Relaxed structures: Li2SnWO6

Hydrostatic pressure was applied to Li2SnWO6. The atoms and the lattice relaxed at each pressure.

Li2SnWO6 (P4/m), at 2.5 GPa, relaxed in PBEsol:
{"group": "P4/m", "cell": {"a": 5.341, "c": 3.875}, "sites": [["Li", "2f", 0, 0.5, 0.5], ["O", "1b", 0, 0, 0.5], ["O", "1d", 0.5, 0.5, 0.5], ["O", "4j", 0.1847, 0.3398, 0], ["Sn", "1a", 0, 0, 0], ["W", "1c", 0.5, 0.5, 0]]}

Li2SnWO6 (P4/m), at 5 GPa, relaxed in PBEsol:
{"group": "P4/m", "cell": {"a": 5.31, "c": 3.862}, "sites": [["Li", "2f", 0, 0.5, 0.5], ["O", "1b", 0, 0, 0.5], ["O", "1d", 0.5, 0.5, 0.5], ["O", "4j", 0.1825, 0.3414, 0], ["Sn", "1a", 0, 0, 0], ["W", "1c", 0.5, 0.5, 0]]}

Li2SnWO6 (P4/m), at 10 GPa, relaxed in PBEsol:
{"group": "P4/m", "cell": {"a": 5.255, "c": 3.838}, "sites": [["Li", "2f", 0, 0.5, 0.5], ["O", "1b", 0, 0, 0.5], ["O", "1d", 0.5, 0.5, 0.5], ["O", "4j", 0.1788, 0.3442, 0], ["Sn", "1a", 0, 0, 0], ["W", "1c", 0.5, 0.5, 0]]}
